Relaxed structures: ScAgCuIn

Biaxial strain was applied to ScAgCuIn in the (001) plane. Positive strain is tensile. The atoms and the rest of the lattice relaxed, so that the only stress is the imposed one.

ScAgCuIn (F-43m), relaxed in SG4 (VASP):
{"group": "F-43m", "cell": {"a": 6.522}, "sites": [["Ag", "4d", 0.25, 0.25, 0.75], ["Cu", "4c", 0.25, 0.25, 0.25], ["In", "4b", 0, 0, 0.5], ["Sc", "4a", 0, 0, 0]]}

ScAgCuIn (F-43m), relaxed in r2SCAN+SOC (our DFT code):
{"group": "F-43m", "cell": {"a": 6.564}, "sites": [["Ag", "4d", 0.25, 0.25, 0.75], ["Cu", "4c", 0.25, 0.25, 0.25], ["In", "4b", 0, 0, 0.5], ["Sc", "4a", 0, 0, 0]]}

ScAgCuIn (F-43m), relaxed in HISS (our DFT code):
{"group": "F-43m", "cell": {"a": 6.588}, "sites": [["Ag", "4c", 0.25, 0.25, 0.25], ["Cu", "4d", 0.25, 0.25, 0.75], ["In", "4b", 0, 0, 0.5], ["Sc", "4a", 0, 0, 0]]}

ScAgCuIn (F-43m), relaxed in AM05 (SIESTA):
{"group": "F-43m", "cell": {"a": 6.521}, "sites": [["Ag", "4d", 0.25, 0.25, 0.75], ["Cu", "4c", 0.25, 0.25, 0.25], ["In", "4b", 0, 0, 0.5], ["Sc", "4a", 0, 0, 0]]}

ScAgCuIn (F-43m), -2% biaxial strain in the (001) plane, relaxed in r2SCAN (our DFT code):
{"group": "I-4m2", "cell": {"a": 4.55, "c": 6.778}, "sites": [["Ag", "2c", 0, 0.5, 0.25], ["Cu", "2d", 0, 0.5, 0.75], ["In", "2b", 0, 0, 0.5], ["Sc", "2a", 0, 0, 0]]}

ScAgCuIn (F-43m), -2% biaxial strain in the (001) plane, relaxed in PBEsol (our DFT code):
{"group": "I-4m2", "cell": {"a": 4.513, "c": 6.727}, "sites": [["Ag", "2c", 0, 0.5, 0.25], ["Cu", "2d", 0, 0.5, 0.75], ["In", "2b", 0, 0, 0.5], ["Sc", "2a", 0, 0, 0]]}

ScAgCuIn (F-43m), -2% biaxial strain in the (001) plane, relaxed in SG4 (VASP):
{"group": "I-4m2", "cell": {"a": 4.519, "c": 6.734}, "sites": [["Ag", "2c", 0, 0.5, 0.25], ["Cu", "2d", 0, 0.5, 0.75], ["In", "2b", 0, 0, 0.5], ["Sc", "2a", 0, 0, 0]]}

ScAgCuIn (F-43m), -2% biaxial strain in the (001) plane, relaxed in r2SCAN+SOC (our DFT code):
{"group": "I-4m2", "cell": {"a": 4.549, "c": 6.776}, "sites": [["Ag", "2c", 0, 0.5, 0.25], ["Cu", "2d", 0, 0.5, 0.75], ["In", "2b", 0, 0, 0.5], ["Sc", "2a", 0, 0, 0]]}

ScAgCuIn (F-43m), -2% biaxial strain in the (001) plane, relaxed in HISS (our DFT code):
{"group": "I-4m2", "cell": {"a": 4.565, "c": 6.797}, "sites": [["Ag", "2c", 0, 0.5, 0.25], ["Cu", "2d", 0, 0.5, 0.75], ["In", "2b", 0, 0, 0.5], ["Sc", "2a", 0, 0, 0]]}

ScAgCuIn (F-43m), -2% biaxial strain in the (001) plane, relaxed in HSE06 (our DFT code):
{"group": "I-4m2", "cell": {"a": 4.574, "c": 6.808}, "sites": [["Ag", "2c", 0, 0.5, 0.25], ["Cu", "2d", 0, 0.5, 0.75], ["In", "2b", 0, 0, 0.5], ["Sc", "2a", 0, 0, 0]]}

ScAgCuIn (F-43m), -1% biaxial strain in the (001) plane, relaxed in r2SCAN (our DFT code):
{"group": "I-4m2", "cell": {"a": 4.596, "c": 6.664}, "sites": [["Ag", "2c", 0, 0.5, 0.25], ["Cu", "2d", 0, 0.5, 0.75], ["In", "2b", 0, 0, 0.5], ["Sc", "2a", 0, 0, 0]]}

ScAgCuIn (F-43m), -1% biaxial strain in the (001) plane, relaxed in PBEsol (our DFT code):
{"group": "I-4m2", "cell": {"a": 4.559, "c": 6.612}, "sites": [["Ag", "2c", 0, 0.5, 0.25], ["Cu", "2d", 0, 0.5, 0.75], ["In", "2b", 0, 0, 0.5], ["Sc", "2a", 0, 0, 0]]}

ScAgCuIn (F-43m), -1% biaxial strain in the (001) plane, relaxed in SG4 (VASP):
{"group": "I-4m2", "cell": {"a": 4.566, "c": 6.62}, "sites": [["Ag", "2c", 0, 0.5, 0.25], ["Cu", "2d", 0, 0.5, 0.75], ["In", "2b", 0, 0, 0.5], ["Sc", "2a", 0, 0, 0]]}

ScAgCuIn (F-43m), -1% biaxial strain in the (001) plane, relaxed in r2SCAN+SOC (our DFT code):
{"group": "I-4m2", "cell": {"a": 4.595, "c": 6.667}, "sites": [["Ag", "2c", 0, 0.5, 0.25], ["Cu", "2d", 0, 0.5, 0.75], ["In", "2b", 0, 0, 0.5], ["Sc", "2a", 0, 0, 0]]}

ScAgCuIn (F-43m), -1% biaxial strain in the (001) plane, relaxed in HISS (our DFT code):
{"group": "I-4m2", "cell": {"a": 4.612, "c": 6.69}, "sites": [["Ag", "2c", 0, 0.5, 0.25], ["Cu", "2d", 0, 0.5, 0.75], ["In", "2b", 0, 0, 0.5], ["Sc", "2a", 0, 0, 0]]}

ScAgCuIn (F-43m), -1% biaxial strain in the (001) plane, relaxed in HSE06 (our DFT code):
{"group": "I-4m2", "cell": {"a": 4.62, "c": 6.701}, "sites": [["Ag", "2c", 0, 0.5, 0.25], ["Cu", "2d", 0, 0.5, 0.75], ["In", "2b", 0, 0, 0.5], ["Sc", "2a", 0, 0, 0]]}

ScAgCuIn (F-43m), +1% biaxial strain in the (001) plane, relaxed in r2SCAN (our DFT code):
{"group": "I-4m2", "cell": {"a": 4.689, "c": 6.475}, "sites": [["Ag", "2c", 0, 0.5, 0.25], ["Cu", "2d", 0, 0.5, 0.75], ["In", "2b", 0, 0, 0.5], ["Sc", "2a", 0, 0, 0]]}

ScAgCuIn (F-43m), +1% biaxial strain in the (001) plane, relaxed in PBEsol (our DFT code):
{"group": "I-4m2", "cell": {"a": 4.651, "c": 6.421}, "sites": [["Ag", "2d", 0, 0.5, 0.75], ["Cu", "2c", 0, 0.5, 0.25], ["In", "2b", 0, 0, 0.5], ["Sc", "2a", 0, 0, 0]]}

ScAgCuIn (F-43m), +1% biaxial strain in the (001) plane, relaxed in SG4 (VASP):
{"group": "I-4m2", "cell": {"a": 4.658, "c": 6.431}, "sites": [["Ag", "2d", 0, 0.5, 0.75], ["Cu", "2c", 0, 0.5, 0.25], ["In", "2b", 0, 0, 0.5], ["Sc", "2a", 0, 0, 0]]}

ScAgCuIn (F-43m), +1% biaxial strain in the (001) plane, relaxed in r2SCAN+SOC (our DFT code):
{"group": "I-4m2", "cell": {"a": 4.688, "c": 6.469}, "sites": [["Ag", "2c", 0, 0.5, 0.25], ["Cu", "2d", 0, 0.5, 0.75], ["In", "2b", 0, 0, 0.5], ["Sc", "2a", 0, 0, 0]]}

ScAgCuIn (F-43m), +1% biaxial strain in the (001) plane, relaxed in HISS (our DFT code):
{"group": "I-4m2", "cell": {"a": 4.705, "c": 6.494}, "sites": [["Ag", "2c", 0, 0.5, 0.25], ["Cu", "2d", 0, 0.5, 0.75], ["In", "2b", 0, 0, 0.5], ["Sc", "2a", 0, 0, 0]]}

ScAgCuIn (F-43m), +1% biaxial strain in the (001) plane, relaxed in HSE06 (our DFT code):
{"group": "I-4m2", "cell": {"a": 4.714, "c": 6.505}, "sites": [["Ag", "2c", 0, 0.5, 0.25], ["Cu", "2d", 0, 0.5, 0.75], ["In", "2b", 0, 0, 0.5], ["Sc", "2a", 0, 0, 0]]}

ScAgCuIn (F-43m), +2% biaxial strain in the (001) plane, relaxed in r2SCAN (our DFT code):
{"group": "I-4m2", "cell": {"a": 4.736, "c": 6.386}, "sites": [["Ag", "2d", 0, 0.5, 0.75], ["Cu", "2c", 0, 0.5, 0.25], ["In", "2b", 0, 0, 0.5], ["Sc", "2a", 0, 0, 0]]}

ScAgCuIn (F-43m), +2% biaxial strain in the (001) plane, relaxed in PBEsol (our DFT code):
{"group": "I-4m2", "cell": {"a": 4.697, "c": 6.331}, "sites": [["Ag", "2c", 0, 0.5, 0.25], ["Cu", "2d", 0, 0.5, 0.75], ["In", "2b", 0, 0, 0.5], ["Sc", "2a", 0, 0, 0]]}

ScAgCuIn (F-43m), +2% biaxial strain in the (001) plane, relaxed in SG4 (VASP):
{"group": "I-4m2", "cell": {"a": 4.704, "c": 6.341}, "sites": [["Ag", "2d", 0, 0.5, 0.75], ["Cu", "2c", 0, 0.5, 0.25], ["In", "2b", 0, 0, 0.5], ["Sc", "2a", 0, 0, 0]]}

ScAgCuIn (F-43m), +2% biaxial strain in the (001) plane, relaxed in r2SCAN+SOC (our DFT code):
{"group": "I-4m2", "cell": {"a": 4.734, "c": 6.382}, "sites": [["Ag", "2c", 0, 0.5, 0.25], ["Cu", "2d", 0, 0.5, 0.75], ["In", "2b", 0, 0, 0.5], ["Sc", "2a", 0, 0, 0]]}

ScAgCuIn (F-43m), +2% biaxial strain in the (001) plane, relaxed in HISS (our DFT code):
{"group": "I-4m2", "cell": {"a": 4.752, "c": 6.41}, "sites": [["Ag", "2c", 0, 0.5, 0.25], ["Cu", "2d", 0, 0.5, 0.75], ["In", "2b", 0, 0, 0.5], ["Sc", "2a", 0, 0, 0]]}

ScAgCuIn (F-43m), +2% biaxial strain in the (001) plane, relaxed in HSE06 (our DFT code):
{"group": "I-4m2", "cell": {"a": 4.76, "c": 6.42}, "sites": [["Ag", "2d", 0, 0.5, 0.75], ["Cu", "2c", 0, 0.5, 0.25], ["In", "2b", 0, 0, 0.5], ["Sc", "2a", 0, 0, 0]]}

ScAgCuIn (F-43m), +2% biaxial strain in the (001) plane, relaxed in AM05 (SIESTA):
{"group": "I-4m2", "cell": {"a": 4.704, "c": 6.345}, "sites": [["Ag", "2c", 0, 0.5, 0.25], ["Cu", "2d", 0, 0.5, 0.75], ["In", "2b", 0, 0, 0.5], ["Sc", "2a", 0, 0, 0]]}

ScAgCuIn (F-43m), +2% biaxial strain in the (001) plane, other dimensions held, relaxed in r2SCAN (our DFT code):
{"group": "I-4m2", "cell": {"a": 4.736, "c": 6.566}, "sites": [["Ag", "2d", 0, 0.5, 0.75], ["Cu", "2c", 0, 0.5, 0.25], ["In", "2b", 0, 0, 0.5], ["Sc", "2a", 0, 0, 0]]}

ScAgCuIn (F-43m), +2% biaxial strain in the (001) plane, other dimensions held, relaxed in PBEsol (our DFT code):
{"group": "I-4m2", "cell": {"a": 4.697, "c": 6.513}, "sites": [["Ag", "2c", 0, 0.5, 0.25], ["Cu", "2d", 0, 0.5, 0.75], ["In", "2b", 0, 0, 0.5], ["Sc", "2a", 0, 0, 0]]}

ScAgCuIn (F-43m), +2% biaxial strain in the (001) plane, other dimensions held, relaxed in SG4 (VASP):
{"group": "I-4m2", "cell": {"a": 4.704, "c": 6.522}, "sites": [["Ag", "2d", 0, 0.5, 0.75], ["Cu", "2c", 0, 0.5, 0.25], ["In", "2b", 0, 0, 0.5], ["Sc", "2a", 0, 0, 0]]}

ScAgCuIn (F-43m), +2% biaxial strain in the (001) plane, other dimensions held, relaxed in r2SCAN+SOC (our DFT code):
{"group": "I-4m2", "cell": {"a": 4.734, "c": 6.564}, "sites": [["Ag", "2c", 0, 0.5, 0.25], ["Cu", "2d", 0, 0.5, 0.75], ["In", "2b", 0, 0, 0.5], ["Sc", "2a", 0, 0, 0]]}

ScAgCuIn (F-43m), +2% biaxial strain in the (001) plane, other dimensions held, relaxed in HISS (our DFT code):
{"group": "I-4m2", "cell": {"a": 4.752, "c": 6.588}, "sites": [["Ag", "2c", 0, 0.5, 0.25], ["Cu", "2d", 0, 0.5, 0.75], ["In", "2b", 0, 0, 0.5], ["Sc", "2a", 0, 0, 0]]}

ScAgCuIn (F-43m), +2% biaxial strain in the (001) plane, other dimensions held, relaxed in HSE06 (our DFT code):
{"group": "I-4m2", "cell": {"a": 4.76, "c": 6.6}, "sites": [["Ag", "2d", 0, 0.5, 0.75], ["Cu", "2c", 0, 0.5, 0.25], ["In", "2b", 0, 0, 0.5], ["Sc", "2a", 0, 0, 0]]}
